Magnetic moments of Eu6Ag16C (Im-3m)

The starting structure is that of Ca6Ag16N (Im-3m), with Ca replaced by Eu, and N replaced by C.

Method
VASP relaxed the atoms and the lattice in PBE+U, with PBE PAW potentials (C, Ag, Eu), a 520 eV cutoff, Gaussian smearing of 0.1 eV, U = 6 eV on Eu f and 4×4×4 k-points along the computed cell's own vectors. The spins are collinear and spin–orbit coupling is left out, so no moment has an orbital part. An atom's moment is the part within a sphere round it, so the atoms' moments needn't add up to the cell's. In a test, a search of spin orders like the one below ended with antiparallel spins for three in four known antiferromagnets, and with parallel ones for seven in eight ferromagnets.

Computing times, on virtual CPUs of a shared Intel Xeon server
Method | k-points | Work | Runs | Total CPU time
PBE+U (VASP) | 4×4×4 | 1 cell of 23 atoms, relaxed | 5 | 49 h
A total includes any relaxation, mostly from another method's geometry, and further runs for band edges, spin states, other properties or references, whose cells and meshes can differ.

The PBE+U formation energy is against the pure elements, each relaxed by the same method, and has no fitted corrections. In a test on known compounds, such values lay typically 0.05 eV per atom from measured enthalpies, and over 0.18 in one case of ten. It doesn't show whether the crystal is stable against other compounds.

Structure
The crystal is cubic (Im-3m). Its 23-atom cell in extended XYZ format, in Å:
23
Lattice="-5.0602 5.0602 5.0602 5.0602 -5.0602 5.0602 5.0602 5.0602 -5.0602" pbc="T T T"
C 0 0 0
Ag 2.53 2.53 2.53
Ag -2.53 2.53 2.53
Ag 2.53 -2.53 2.53
Ag 2.53 2.53 -2.53
Ag 0 3.428 3.428
Ag 1.632 5.06 -1.632
Ag 3.428 0 3.428
Ag 3.428 3.428 0
Ag 1.632 -1.632 5.06
Ag 5.06 1.632 -1.632
Ag 5.06 -1.632 1.632
Ag 1.632 1.632 5.06
Ag -1.632 5.06 1.632
Ag -1.632 1.632 5.06
Ag 1.632 5.06 1.632
Ag 5.06 1.632 1.632
Eu 2.679 0 0
Eu 0 2.679 0
Eu 0 7.441 0
Eu 0 0 7.441
Eu 0 0 2.679
Eu 7.441 0 0

Spin moments in μB, in the same order of atoms:
PBE+U: −0.12 0.00 0.00 0.00 0.00 0.00 0.00 0.00 0.00 0.00 0.00 0.00 0.00 0.00 0.00 0.00 0.00 6.74 6.74 6.74 6.74 6.74 6.74

Results
Property | Method and value
Net spin moment of the 23-atom cell | PBE+U gives 42.75 μB
Formation energy | PBE+U gives −0.174 eV/atom
Volume | PBE+U gives 22.53 Å³ per atom

In PBE+U the state given has parallel spins, and no gap or one of under 0.1 eV. Its spins started with sizes of 7 μB on Eu. The crystal was first relaxed from a start with parallel spins, and two other patterns of signs were then tried at that geometry. The first state is the one given. The nearest other had antiparallel spins that don't cancel, with a net moment of 28.55 μB for this cell, and lay 3 meV per atom of Eu above it. So small a difference leaves the true order open. The relaxation kept the symmetry of the atoms and their starting spins. Any distortions of under 0.02 Å were then averaged out.